Relaxed structures: C

One point defect at a time was put into pure C: C vacancy (site 2 of 2); Li interstitial. The perfect cell has 48 atoms. Its lattice was held, and the atoms relaxed.

A neutral C vacancy (site 2 of 2) in C (P63/mmc), 48-atom cell, spin-polarized, relaxed in rVV10 (VASP):
{"group": "R32", "cell": {"a": 8.56, "c": 20.17}, "sites": [["C", "6c", 0, 0, 0.1666], ["C", "9d", 0, 0.1667, 0], ["C", "9d", 0, 0.3334, 0], ["C", "9d", 0, 0.6666, 0], ["C", "9d", 0, 0.8333, 0], ["C", "9e", 0, 0.3354, 0.5], ["C", "9e", 0, 0.5012, 0.5], ["C", "9e", 0, 0.83, 0.5], ["C", "18f", 0, 0.8334, 0.3334], ["C", "18f", 0, 0.1666, 0.6667], ["C", "18f", 0.0014, 0.8331, 0.1666], ["C", "18f", 0.0041, 0.5001, 0.1667]]}

A neutral Li interstitial in C (P63/mmc), 48-atom cell, relaxed in rVV10 (VASP):
{"group": "R-3m", "cell": {"a": 8.56, "c": 20.17}, "sites": [["C", "36i", 0, 0.1674, 0.087], ["C", "36i", 0, 0.334, 0.0846], ["C", "36i", 0.0001, 0.1666, 0.4173], ["C", "36i", 0.0001, 0.1666, 0.2496], ["Li", "3a", 0, 0, 0]]}
